Relaxed structures: AgZn5Ga4

In AgZn5Ga4, every Ag atom was replaced by Li, Cu, Cd or Au. Each began in the structure of AgZn5Ga4, and the atoms and the lattice relaxed within its symmetry.

AgZn5Ga4 (R-3m), relaxed in PBEsol:
{"group": "R-3m", "cell": {"a": 2.976, "c": 61.637}, "sites": [["Ag", "3a", 0, 0, 0], ["Ga", "6c", 0, 0, 0.1995], ["Ga", "6c", 0, 0, 0.4008], ["Zn", "3b", 0, 0, 0.5], ["Zn", "6c", 0, 0, 0.1009], ["Zn", "6c", 0, 0, 0.2995]]}

LiZn5Ga4 (R-3m), relaxed in PBEsol (doubtful: it relaxed to a cell whose proportions differ from the given one's by over 8%):
{"group": "R-3m", "cell": {"a": 2.856, "c": 66.167}, "sites": [["Ga", "6c", 0, 0, 0.2004], ["Ga", "6c", 0, 0, 0.3996], ["Li", "3a", 0, 0, 0], ["Zn", "3b", 0, 0, 0.5], ["Zn", "6c", 0, 0, 0.0996], ["Zn", "6c", 0, 0, 0.3008]]}

CuZn5Ga4 (R-3m), unstable to distortion according to a learned potential, relaxed in PBEsol:
{"group": "R-3m", "cell": {"a": 2.743, "c": 69.463}, "sites": [["Cu", "3a", 0, 0, 0], ["Ga", "6c", 0, 0, 0.2014], ["Ga", "6c", 0, 0, 0.3959], ["Zn", "3b", 0, 0, 0.5], ["Zn", "6c", 0, 0, 0.0971], ["Zn", "6c", 0, 0, 0.3047]]}

CdZn5Ga4 (R-3m), relaxed in PBEsol:
{"group": "R-3m", "cell": {"a": 3.032, "c": 61.345}, "sites": [["Cd", "3a", 0, 0, 0], ["Ga", "6c", 0, 0, 0.1993], ["Ga", "6c", 0, 0, 0.4021], ["Zn", "3b", 0, 0, 0.5], ["Zn", "6c", 0, 0, 0.1013], ["Zn", "6c", 0, 0, 0.2973]]}

AuZn5Ga4 (R-3m), relaxed in PBEsol:
{"group": "R-3m", "cell": {"a": 2.995, "c": 61.164}, "sites": [["Au", "3a", 0, 0, 0], ["Ga", "6c", 0, 0, 0.1997], ["Ga", "6c", 0, 0, 0.4004], ["Zn", "3b", 0, 0, 0.5], ["Zn", "6c", 0, 0, 0.1005], ["Zn", "6c", 0, 0, 0.2998]]}
